Relaxed structures: Au2AgSn

In Au2AgSn, one Ag atom in 8 was replaced by Pd, Cd or Pt. All runs used one cell of 32 atoms, in which the atoms and the lattice relaxed.

Au2AgSn (P4/mmm), relaxed in PBEsol:
{"group": "P4/mmm", "cell": {"a": 3.605, "c": 5.752}, "sites": [["Ag", "1c", 0.5, 0.5, 0], ["Au", "2g", 0, 0, 0.2424], ["Sn", "1d", 0.5, 0.5, 0.5]]}

Au2AgSn (P4/mmm), relaxed in HSEsol:
{"group": "P4/mmm", "cell": {"a": 3.592, "c": 5.768}, "sites": [["Ag", "1c", 0.5, 0.5, 0], ["Au", "2g", 0, 0, 0.2433], ["Sn", "1d", 0.5, 0.5, 0.5]]}

Au2AgSn (P4/mmm), relaxed in HSE06:
{"group": "P4/mmm", "cell": {"a": 3.644, "c": 5.827}, "sites": [["Ag", "1c", 0.5, 0.5, 0], ["Au", "2g", 0, 0, 0.2437], ["Sn", "1d", 0.5, 0.5, 0.5]]}

Pd substituting for Ag in Au2AgSn (P4/mmm), 1 in 8, relaxed in r2SCAN:
{"group": "I4/mmm", "cell": {"a": 10.319, "c": 11.526}, "sites": [["Ag", "2b", 0, 0, 0.5], ["Ag", "4c", 0, 0.5, 0], ["Ag", "8h", 0.2499, 0.2499, 0], ["Au", "16n", 0, 0.2483, 0.3784], ["Au", "16n", 0, 0.2496, 0.121], ["Pd", "2a", 0, 0, 0], ["Sn", "4d", 0, 0.5, 0.25], ["Sn", "4e", 0, 0, 0.2406], ["Sn", "8f", 0.25, 0.25, 0.25]]}

Pd substituting for Ag in Au2AgSn (P4/mmm), 1 in 8, relaxed in PBEsol:
{"group": "I4/mmm", "cell": {"a": 10.175, "c": 11.479}, "sites": [["Ag", "2b", 0, 0, 0.5], ["Ag", "4c", 0, 0.5, 0], ["Ag", "8h", 0.2499, 0.2499, 0], ["Au", "16n", 0, 0.2484, 0.3787], ["Au", "16n", 0, 0.2496, 0.1207], ["Pd", "2a", 0, 0, 0], ["Sn", "4d", 0, 0.5, 0.25], ["Sn", "4e", 0, 0, 0.242], ["Sn", "8f", 0.25, 0.25, 0.25]]}

Pd substituting for Ag in Au2AgSn (P4/mmm), 1 in 8, relaxed in HSEsol:
{"group": "I4/mmm", "cell": {"a": 10.16, "c": 11.474}, "sites": [["Ag", "2b", 0, 0, 0.5], ["Ag", "4c", 0, 0.5, 0], ["Ag", "8h", 0.2499, 0.2499, 0.5], ["Au", "16n", 0, 0.2481, 0.3782], ["Au", "16n", 0, 0.2497, 0.121], ["Pd", "2a", 0, 0, 0], ["Sn", "4d", 0, 0.5, 0.25], ["Sn", "4e", 0, 0, 0.2404], ["Sn", "8f", 0.25, 0.25, 0.25]]}

Pd substituting for Ag in Au2AgSn (P4/mmm), 1 in 8, relaxed in HSE06:
{"group": "I4/mmm", "cell": {"a": 10.291, "c": 11.608}, "sites": [["Ag", "2b", 0, 0, 0.5], ["Ag", "4c", 0, 0.5, 0], ["Ag", "8h", 0.2499, 0.2499, 0.5], ["Au", "16n", 0, 0.2481, 0.378], ["Au", "16n", 0, 0.2496, 0.1211], ["Pd", "2a", 0, 0, 0], ["Sn", "4d", 0, 0.5, 0.25], ["Sn", "4e", 0, 0, 0.2397], ["Sn", "8f", 0.25, 0.25, 0.25]]}

Cd substituting for Ag in Au2AgSn (P4/mmm), 1 in 8, relaxed in r2SCAN:
{"group": "I4/mmm", "cell": {"a": 10.363, "c": 11.565}, "sites": [["Ag", "2b", 0, 0, 0.5], ["Ag", "4c", 0, 0.5, 0], ["Ag", "8h", 0.2492, 0.2492, 0.5], ["Au", "16n", 0, 0.2501, 0.1214], ["Au", "16n", 0, 0.2516, 0.3784], ["Cd", "2a", 0, 0, 0], ["Sn", "4d", 0, 0.5, 0.25], ["Sn", "4e", 0, 0, 0.2569], ["Sn", "8f", 0.25, 0.25, 0.25]]}

Cd substituting for Ag in Au2AgSn (P4/mmm), 1 in 8, relaxed in PBEsol:
{"group": "I4/mmm", "cell": {"a": 10.164, "c": 11.639}, "sites": [["Ag", "2b", 0, 0, 0.5], ["Ag", "4c", 0, 0.5, 0], ["Ag", "8h", 0.2493, 0.2493, 0.5], ["Au", "16n", 0, 0.2504, 0.1208], ["Au", "16n", 0, 0.2515, 0.3792], ["Cd", "2a", 0, 0, 0], ["Sn", "4d", 0, 0.5, 0.25], ["Sn", "4e", 0, 0, 0.2567], ["Sn", "8f", 0.25, 0.25, 0.25]]}

Cd substituting for Ag in Au2AgSn (P4/mmm), 1 in 8, relaxed in HSEsol:
{"group": "I4/mmm", "cell": {"a": 10.146, "c": 11.628}, "sites": [["Ag", "2b", 0, 0, 0.5], ["Ag", "4c", 0, 0.5, 0], ["Ag", "8h", 0.2494, 0.2494, 0.5], ["Au", "16n", 0, 0.2502, 0.1213], ["Au", "16n", 0, 0.2516, 0.3786], ["Cd", "2a", 0, 0, 0], ["Sn", "4d", 0, 0.5, 0.25], ["Sn", "4e", 0, 0, 0.2569], ["Sn", "8f", 0.25, 0.25, 0.25]]}

Cd substituting for Ag in Au2AgSn (P4/mmm), 1 in 8, relaxed in HSE06:
{"group": "I4/mmm", "cell": {"a": 10.237, "c": 11.877}, "sites": [["Ag", "2b", 0, 0, 0.5], ["Ag", "4c", 0, 0.5, 0], ["Ag", "8h", 0.2492, 0.2492, 0.5], ["Au", "16n", 0, 0.25, 0.121], ["Au", "16n", 0, 0.2519, 0.3786], ["Cd", "2a", 0, 0, 0], ["Sn", "4d", 0, 0.5, 0.25], ["Sn", "4e", 0, 0, 0.2574], ["Sn", "8f", 0.25, 0.25, 0.25]]}

Pt substituting for Ag in Au2AgSn (P4/mmm), 1 in 8, relaxed in r2SCAN:
{"group": "I4/mmm", "cell": {"a": 10.328, "c": 11.506}, "sites": [["Ag", "2b", 0, 0, 0.5], ["Ag", "4c", 0, 0.5, 0], ["Ag", "8h", 0.2493, 0.2493, 0.5], ["Au", "16n", 0, 0.2483, 0.3783], ["Au", "16n", 0, 0.2499, 0.1211], ["Pt", "2a", 0, 0, 0], ["Sn", "4d", 0, 0.5, 0.25], ["Sn", "4e", 0, 0, 0.2402], ["Sn", "8f", 0.25, 0.25, 0.25]]}

Pt substituting for Ag in Au2AgSn (P4/mmm), 1 in 8, relaxed in PBEsol:
{"group": "I4/mmm", "cell": {"a": 10.184, "c": 11.465}, "sites": [["Ag", "2b", 0, 0, 0.5], ["Ag", "4c", 0, 0.5, 0], ["Ag", "8h", 0.2496, 0.2496, 0.5], ["Au", "16n", 0, 0.2485, 0.3787], ["Au", "16n", 0, 0.2498, 0.1208], ["Pt", "2a", 0, 0, 0], ["Sn", "4d", 0, 0.5, 0.25], ["Sn", "4e", 0, 0, 0.2424], ["Sn", "8f", 0.25, 0.25, 0.25]]}

Pt substituting for Ag in Au2AgSn (P4/mmm), 1 in 8, relaxed in HSEsol:
{"group": "I4/mmm", "cell": {"a": 10.168, "c": 11.458}, "sites": [["Ag", "2b", 0, 0, 0.5], ["Ag", "4c", 0, 0.5, 0], ["Ag", "8h", 0.2495, 0.2495, 0.5], ["Au", "16n", 0, 0.2482, 0.3781], ["Au", "16n", 0, 0.2497, 0.1211], ["Pt", "2a", 0, 0, 0], ["Sn", "4d", 0, 0.5, 0.25], ["Sn", "4e", 0, 0, 0.2406], ["Sn", "8f", 0.25, 0.25, 0.25]]}

Pt substituting for Ag in Au2AgSn (P4/mmm), 1 in 8, relaxed in HSE06:
{"group": "I4/mmm", "cell": {"a": 10.299, "c": 11.589}, "sites": [["Ag", "2b", 0, 0, 0.5], ["Ag", "4c", 0, 0.5, 0], ["Ag", "8h", 0.2494, 0.2494, 0.5], ["Au", "16n", 0, 0.2483, 0.3779], ["Au", "16n", 0, 0.2493, 0.1211], ["Pt", "2a", 0, 0, 0], ["Sn", "4d", 0, 0.5, 0.25], ["Sn", "4e", 0, 0, 0.2397], ["Sn", "8f", 0.25, 0.25, 0.25]]}
